Tetragonal Mn4Fe2PbAs from first principles

Mn4Fe2PbAs was modelled from Mn4Fe2GeSi (P-4m2) by replacing Ge by Pb, then replacing Si by As.

How was it computed?
VASP relaxed the cell in PBEsol, with PBE PAW potentials (Mn_pv, Fe, As, Pb_d), a 500 eV cutoff, Gaussian smearing of 0.1 eV. That geometry also served for r2SCAN (VASP).

Computing times, on virtual CPUs of a shared AMD EPYC server
Method | k-points | One run
PBEsol (VASP) | 9×9×6 | not given
r2SCAN (VASP) | 9×9×6 | not given
PBEsol+DMFT (w2dynamics) | 12×12×8 | 10 min on 16 CPUs
One run is the wall time to compute the 8-atom cell from scratch, at fixed geometry with those k-points, plus any analysis of its bands, orbitals and charges, which differs between methods. DMFT's k-points and times are for primitive cells, which can have fewer atoms, and one run covers its bands and all the iterations of its loop.

The density of states is a broadened average over interpolated bands, and can be 20% or more from the value at the Fermi level itself. The spins were started parallel, and another order may lie lower.

Where are the atoms?
The crystal is tetragonal (P-4m2). Its primitive cell in fractional coordinates:
a, b, c = 4.054, 4.054, 6.034 Å; α, β, γ = 90°, 90°, 90°
As 0 0 0.5
Mn 0 0 0
Mn 0.5 0.5 0.5
Mn 0.5 0 0.279
Mn 0 0.5 0.721
Fe 0.5 0 0.7237
Fe 0 0.5 0.2763
Pb 0.5 0.5 0

What does the calculation predict?
Property | Method and value
Spin moment per atom (μB) | r2SCAN gives 2.01
Density of states at E_F (states/eV per atom) | r2SCAN gives 0.69

The machine-learned potential SevenNet-l3i5 has no result, as it relaxes the crystal to another structure. Dynamical mean-field theory (PBEsol+DMFT in w2dynamics; U = 6.6 eV and J = 0.82 eV on Fe d; U = 6 eV and J = 0.76 eV on Mn d; a static U of 2 eV on As p) describes the paramagnet at 600 K. Such results depend on U and J, and some true Mott insulators stay metals. The paramagnet is a metal whose carriers scatter off the localised d electrons of Mn, so no mass enhancement is given. It has unscreened d moments of up to 3.1 μB.

What is known of its stability?
In PBEsol it is unstable against its elements.